Relaxed structures: GaAl2PSb2

Films of GaAl2PSb2 with (010) faces were cut to different thicknesses. Each has the bulk's composition, and bare surfaces. Indices refer to the conventional cell of the ordered crystal (Cm). The in-plane lattice was held at the bulk's, and all atoms relaxed.

GaAl2PSb2 (Cm), relaxed in HSE06:
{"group": "Cm", "cell": {"a": 13.884, "b": 4.188, "c": 5.914, "beta": 115.16}, "sites": [["Al", "2a", 0.1801, 0.5, 0.6623], ["Al", "2a", 0.3331, 0, 0.367], ["Ga", "2a", 0.487, 0.5, 0.9707], ["P", "2a", 0.3337, 0.5, 0.5808], ["Sb", "2a", 0.1683, 0, 0.9204], ["Sb", "2a", 0.4979, 0, 0.2488]]}

GaAl2PSb2 (Cm), relaxed in r2SCAN+D3(BJ)-ATM:
{"group": "Cm", "cell": {"a": 13.837, "b": 4.174, "c": 5.893, "beta": 115.17}, "sites": [["Al", "2a", 0.1801, 0.5, 0.6621], ["Al", "2a", 0.3332, 0, 0.3676], ["Ga", "2a", 0.487, 0.5, 0.9704], ["P", "2a", 0.3339, 0.5, 0.5812], ["Sb", "2a", 0.1681, 0, 0.9206], ["Sb", "2a", 0.4977, 0, 0.2481]]}

The (010) surface of GaAl2PSb2 (Cm), 4.2 Å film, relaxed in HSE06:
12
Lattice="12.5669 -0.0021 0 -0.0046 5.914 0 0 0 15.0901" pbc="T T F"
Sb 4.256 1.717 6.091
Sb 12.503 1.709 6.101
P 8.377 1.707 6.573
Al 2.097 2.824 7.155
Ga 6.387 2.678 7.332
Al 10.354 2.664 7.345
Al 4.069 5.622 7.745
Ga 0.102 5.636 7.758
Al 8.378 5.78 7.935
P 2.091 4.665 8.517
Sb 6.217 4.667 8.989
Sb 10.537 4.673 8.999

The (010) surface of GaAl2PSb2 (Cm), 4.2 Å film, relaxed in PBEsol:
12
Lattice="12.5317 0.0001 0 -0.0036 5.8937 0 0 0 15.0901" pbc="T T F"
Sb 4.243 1.727 6.092
Sb 12.474 1.706 6.104
P 8.349 1.716 6.534
Al 2.091 2.809 7.196
Ga 6.373 2.661 7.341
Al 10.323 2.642 7.363
Ga 0.105 5.607 7.749
Al 4.056 5.589 7.727
Al 8.355 5.756 7.894
P 2.081 4.663 8.556
Sb 6.207 4.653 8.986
Sb 10.507 4.674 8.999

The (010) surface of GaAl2PSb2 (Cm), 4.2 Å film, relaxed in r2SCAN:
12
Lattice="12.5714 -0.0002 0 -0.0037 5.9164 0 0 0 15.0901" pbc="T T F"
Sb 4.264 1.72 6.094
Sb 12.506 1.707 6.101
P 8.375 1.713 6.586
Al 2.098 2.824 7.15
Ga 6.389 2.68 7.336
Al 10.358 2.667 7.345
Al 4.071 5.625 7.745
Ga 0.102 5.639 7.754
Al 8.382 5.782 7.94
P 2.088 4.671 8.504
Sb 6.219 4.665 8.989
Sb 10.548 4.678 8.996

The (010) surface of GaAl2PSb2 (Cm), 4.2 Å film, relaxed in r2SCAN+D3(BJ)-ATM:
12
Lattice="12.5232 -0.0002 0 -0.0037 5.8929 0 0 0 15.0901" pbc="T T F"
Sb 4.249 1.713 6.084
Sb 12.457 1.699 6.091
P 8.343 1.705 6.579
Al 2.09 2.813 7.148
Ga 6.363 2.671 7.336
Al 10.32 2.657 7.345
Al 4.057 5.604 7.745
Ga 0.1 5.618 7.754
Al 8.35 5.759 7.942
P 2.08 4.651 8.511
Sb 6.194 4.646 8.999
Sb 10.509 4.659 9.006

The (010) surface of GaAl2PSb2 (Cm), 6.3 Å film, relaxed in HSE06:
18
Lattice="12.5669 -0.0021 0 -0.0046 5.914 0 0 0 17.1802" pbc="T T F"
Sb 0.023 1.441 6.185
Sb 4.17 1.455 6.185
P 8.375 1.482 6.438
Ga 6.411 2.646 6.899
Al 10.334 2.635 6.899
Al 2.092 2.898 6.959
Ga 0.155 0.192 8.59
Al 4.023 0.178 8.59
Al 8.387 0.447 8.59
P 2.088 4.633 8.59
Sb 6.295 4.673 8.59
Sb 10.462 4.667 8.59
Al 2.092 2.898 10.221
Ga 6.411 2.646 10.281
Al 10.334 2.635 10.281
P 8.375 1.482 10.742
Sb 0.023 1.441 10.996
Sb 4.17 1.455 10.996

The (010) surface of GaAl2PSb2 (Cm), 6.3 Å film, relaxed in PBEsol:
18
Lattice="12.5317 0.0001 0 -0.0036 5.8937 0 0 0 17.1802" pbc="T T F"
Sb 0.021 1.414 6.185
Sb 4.168 1.44 6.177
P 8.343 1.477 6.417
Ga 6.392 2.632 6.926
Al 10.304 2.616 6.935
Al 2.088 2.869 6.981
Ga 0.171 0.211 8.59
Al 4.001 0.205 8.59
Al 8.361 0.496 8.59
P 2.082 4.623 8.59
Sb 6.28 4.672 8.59
Sb 10.435 4.679 8.59
Al 10.304 2.616 10.246
Al 2.088 2.869 10.199
Ga 6.392 2.632 10.254
P 8.343 1.477 10.763
Sb 0.021 1.414 10.995
Sb 4.168 1.44 11.003

The (010) surface of GaAl2PSb2 (Cm), 6.3 Å film, relaxed in r2SCAN:
18
Lattice="12.5714 -0.0002 0 -0.0037 5.9164 0 0 0 17.1802" pbc="T T F"
Sb 0.024 1.438 6.184
Sb 4.178 1.46 6.182
P 8.374 1.487 6.439
Ga 6.415 2.646 6.9
Al 10.337 2.637 6.892
Al 2.094 2.904 6.953
Ga 0.153 0.189 8.59
Al 4.023 0.177 8.59
Al 8.389 0.45 8.59
P 2.086 4.636 8.59
Sb 6.298 4.671 8.59
Sb 10.467 4.667 8.59
Al 2.094 2.904 10.227
Ga 6.415 2.646 10.28
Al 10.337 2.637 10.288
P 8.374 1.487 10.742
Sb 0.024 1.438 10.996
Sb 4.178 1.46 10.999

The (010) surface of GaAl2PSb2 (Cm), 6.3 Å film, relaxed in r2SCAN+D3(BJ)-ATM:
18
Lattice="12.5232 -0.0002 0 -0.0037 5.8929 0 0 0 17.1802" pbc="T T F"
Sb 0.025 1.428 6.183
Sb 4.162 1.45 6.18
P 8.342 1.478 6.437
Ga 6.389 2.637 6.9
Al 10.299 2.629 6.892
Al 2.086 2.894 6.952
Ga 0.154 0.194 8.59
Al 4.007 0.181 8.59
Al 8.358 0.451 8.59
P 2.077 4.618 8.59
Sb 10.429 4.65 8.59
Sb 6.273 4.653 8.59
Al 2.086 2.894 10.228
Ga 6.389 2.637 10.28
Al 10.299 2.629 10.289
P 8.342 1.478 10.743
Sb 0.025 1.428 10.998
Sb 4.162 1.45 11

The (010) surface of GaAl2PSb2 (Cm), 8.4 Å film, relaxed in HSE06:
24
Lattice="12.5669 -0.0021 0 -0.0046 5.914 0 0 0 19.2703" pbc="T T F"
Sb 0.015 1.449 6.14
Sb 4.183 1.476 6.13
P 8.374 1.446 6.475
Ga 6.416 2.594 6.995
Al 10.333 2.573 6.996
Al 2.092 2.801 7.084
Ga 0.138 0.066 8.429
Al 4.038 0.066 8.413
Al 8.384 0.363 8.564
P 2.09 4.585 8.634
Sb 6.306 4.595 8.661
Sb 10.444 4.587 8.662
Sb 0.025 1.639 10.609
Sb 4.163 1.631 10.609
P 8.376 1.627 10.636
Al 2.098 3.321 10.707
Ga 6.419 3.022 10.842
Al 10.319 3.022 10.858
Al 8.373 5.757 12.186
Al 4.048 5.531 12.274
Ga 0.13 5.552 12.275
P 2.088 4.404 12.795
Sb 6.296 4.405 13.13
Sb 10.464 4.432 13.14

The (010) surface of GaAl2PSb2 (Cm), 8.4 Å film, relaxed in PBEsol:
24
Lattice="12.5317 0.0001 0 -0.0036 5.8937 0 0 0 19.2703" pbc="T T F"
Sb 0.021 1.427 6.148
Sb 4.176 1.47 6.131
P 8.344 1.44 6.449
Al 10.306 2.549 7.022
Ga 6.399 2.578 7.016
Al 2.088 2.772 7.129
Ga 0.143 0.072 8.438
Al 4.022 0.078 8.418
Al 8.357 0.383 8.551
P 2.081 4.58 8.651
Sb 6.289 4.586 8.665
Sb 10.416 4.587 8.662
Sb 0.025 1.639 10.605
Sb 4.152 1.64 10.609
P 8.349 1.633 10.619
Al 2.089 3.33 10.719
Ga 6.407 3.018 10.832
Al 10.286 3.025 10.853
Al 8.352 5.718 12.142
Al 4.039 5.496 12.249
Ga 0.131 5.525 12.254
P 2.076 4.387 12.821
Sb 6.285 4.374 13.123
Sb 10.44 4.417 13.139

The (010) surface of GaAl2PSb2 (Cm), 8.4 Å film, relaxed in r2SCAN:
24
Lattice="12.5714 -0.0002 0 -0.0037 5.9164 0 0 0 19.2703" pbc="T T F"
Sb 0.016 1.44 6.145
Sb 4.191 1.479 6.131
P 8.373 1.452 6.477
Ga 6.42 2.596 6.991
Al 10.337 2.577 6.982
Al 2.094 2.811 7.069
Ga 0.138 0.065 8.439
Al 4.037 0.066 8.417
Al 8.387 0.365 8.564
P 2.088 4.587 8.629
Sb 6.309 4.596 8.651
Sb 10.45 4.589 8.651
Sb 0.025 1.638 10.619
Sb 4.167 1.631 10.62
P 8.376 1.629 10.641
Al 2.1 3.323 10.706
Ga 6.422 3.024 10.831
Al 10.32 3.024 10.853
Al 8.377 5.769 12.202
Al 4.049 5.536 12.289
Ga 0.133 5.554 12.279
P 2.086 4.41 12.793
Sb 6.3 4.398 13.125
Sb 10.475 4.437 13.139

The (010) surface of GaAl2PSb2 (Cm), 8.4 Å film, relaxed in r2SCAN+D3(BJ)-ATM:
24
Lattice="12.5232 -0.0002 0 -0.0037 5.8929 0 0 0 19.2703" pbc="T T F"
Sb 0.016 1.431 6.144
Sb 4.175 1.471 6.13
P 8.341 1.442 6.475
Ga 6.395 2.586 6.996
Al 10.298 2.568 6.986
Al 2.085 2.799 7.073
Ga 0.138 0.068 8.439
Al 4.021 0.068 8.416
Al 8.355 0.366 8.564
P 2.08 4.569 8.634
Sb 6.285 4.578 8.657
Sb 10.411 4.572 8.657
Sb 0.025 1.632 10.613
Sb 4.151 1.625 10.613
P 8.343 1.623 10.637
Al 2.092 3.313 10.706
Ga 6.397 3.014 10.832
Al 10.281 3.014 10.855
Al 8.345 5.745 12.197
Ga 0.131 5.532 12.274
Al 4.035 5.514 12.285
P 2.078 4.389 12.795
Sb 6.276 4.377 13.126
Sb 10.434 4.417 13.14

The (010) surface of GaAl2PSb2 (Cm), 10.5 Å film, relaxed in HSE06:
30
Lattice="12.5669 -0.0021 0 -0.0046 5.914 0 0 0 21.3604" pbc="T T F"
Sb 0.03 1.412 6.161
Sb 4.17 1.435 6.154
P 8.374 1.399 6.521
Al 10.34 2.54 6.971
Ga 6.411 2.557 6.972
Al 2.093 2.78 7.086
Ga 0.163 0.063 8.474
Al 4.02 0.055 8.459
Al 8.382 0.325 8.623
P 2.09 4.56 8.641
Sb 6.29 4.587 8.589
Sb 10.464 4.588 8.578
Sb 0.049 1.563 10.68
Sb 4.134 1.555 10.68
P 8.37 1.588 10.68
Ga 6.397 2.953 10.68
Al 10.332 2.952 10.68
Al 2.097 3.295 10.68
Al 8.382 0.325 12.737
P 2.09 4.56 12.719
Sb 6.29 4.587 12.771
Sb 10.464 4.588 12.783
Ga 0.163 0.063 12.886
Al 4.02 0.055 12.902
Al 2.093 2.78 14.275
Al 10.34 2.54 14.39
Ga 6.411 2.557 14.388
P 8.374 1.399 14.839
Sb 0.03 1.412 15.2
Sb 4.17 1.435 15.207

The (010) surface of GaAl2PSb2 (Cm), 10.5 Å film, relaxed in PBEsol:
30
Lattice="12.5317 0.0001 0 -0.0036 5.8937 0 0 0 21.3604" pbc="T T F"
Sb 0.032 1.387 6.168
Sb 4.167 1.428 6.152
P 8.346 1.386 6.514
Ga 6.395 2.536 7.005
Al 10.314 2.514 7.01
Al 2.089 2.748 7.12
Ga 0.171 0.072 8.483
Al 4.003 0.066 8.458
Al 8.355 0.342 8.63
P 2.081 4.552 8.645
Sb 6.271 4.578 8.597
Sb 10.441 4.591 8.581
Sb 0.051 1.561 10.68
Sb 4.12 1.554 10.68
P 8.338 1.597 10.68
Ga 6.373 2.946 10.68
Al 10.3 2.951 10.68
Al 2.092 3.297 10.68
Al 8.355 0.342 12.731
P 2.081 4.552 12.715
Sb 6.271 4.578 12.764
Sb 10.441 4.591 12.78
Ga 0.171 0.072 12.878
Al 4.003 0.066 12.902
Al 2.089 2.748 14.24
Ga 6.395 2.536 14.355
Al 10.314 2.514 14.35
P 8.346 1.386 14.846
Sb 0.032 1.387 15.193
Sb 4.167 1.428 15.208

The (010) surface of GaAl2PSb2 (Cm), 10.5 Å film, relaxed in r2SCAN:
30
Lattice="12.5714 -0.0002 0 -0.0037 5.9164 0 0 0 21.3604" pbc="T T F"
Sb 0.031 1.406 6.161
Sb 4.179 1.439 6.151
P 8.373 1.406 6.522
Al 10.343 2.543 6.961
Ga 6.415 2.557 6.973
Al 2.095 2.787 7.072
Ga 0.163 0.062 8.477
Al 4.02 0.054 8.458
Al 8.384 0.328 8.622
P 2.089 4.562 8.636
Sb 6.293 4.586 8.588
Sb 10.47 4.59 8.572
Sb 0.049 1.562 10.68
Sb 4.138 1.558 10.68
P 8.371 1.591 10.68
Ga 6.4 2.953 10.68
Al 10.334 2.954 10.68
Al 2.098 3.299 10.68
Al 8.384 0.328 12.738
P 2.089 4.562 12.724
Sb 6.293 4.586 12.773
Sb 10.47 4.59 12.788
Ga 0.163 0.062 12.883
Al 4.02 0.054 12.902
Al 2.095 2.787 14.288
Al 10.343 2.543 14.4
Ga 6.415 2.557 14.387
P 8.373 1.406 14.838
Sb 0.031 1.406 15.199
Sb 4.179 1.439 15.21

The (010) surface of GaAl2PSb2 (Cm), 10.5 Å film, relaxed in r2SCAN+D3(BJ)-ATM:
30
Lattice="12.5232 -0.0002 0 -0.0037 5.8929 0 0 0 21.3604" pbc="T T F"
Sb 0.031 1.395 6.165
Sb 4.163 1.43 6.154
P 8.341 1.396 6.526
Ga 6.39 2.548 6.981
Al 10.305 2.534 6.967
Al 2.087 2.775 7.079
Ga 0.163 0.064 8.483
Al 4.004 0.057 8.462
Al 8.352 0.328 8.627
P 2.08 4.544 8.642
Sb 6.268 4.569 8.596
Sb 10.431 4.573 8.58
Sb 0.05 1.557 10.68
Sb 4.121 1.553 10.68
P 8.338 1.585 10.68
Ga 6.374 2.941 10.68
Al 10.294 2.943 10.68
Al 2.09 3.289 10.68
Al 8.352 0.328 12.733
P 2.08 4.544 12.719
Sb 6.268 4.569 12.764
Sb 10.431 4.573 12.78
Ga 0.163 0.064 12.877
Al 4.004 0.057 12.898
Al 2.087 2.775 14.282
Ga 6.39 2.548 14.38
Al 10.305 2.534 14.393
P 8.341 1.396 14.835
Sb 0.031 1.395 15.195
Sb 4.163 1.43 15.206
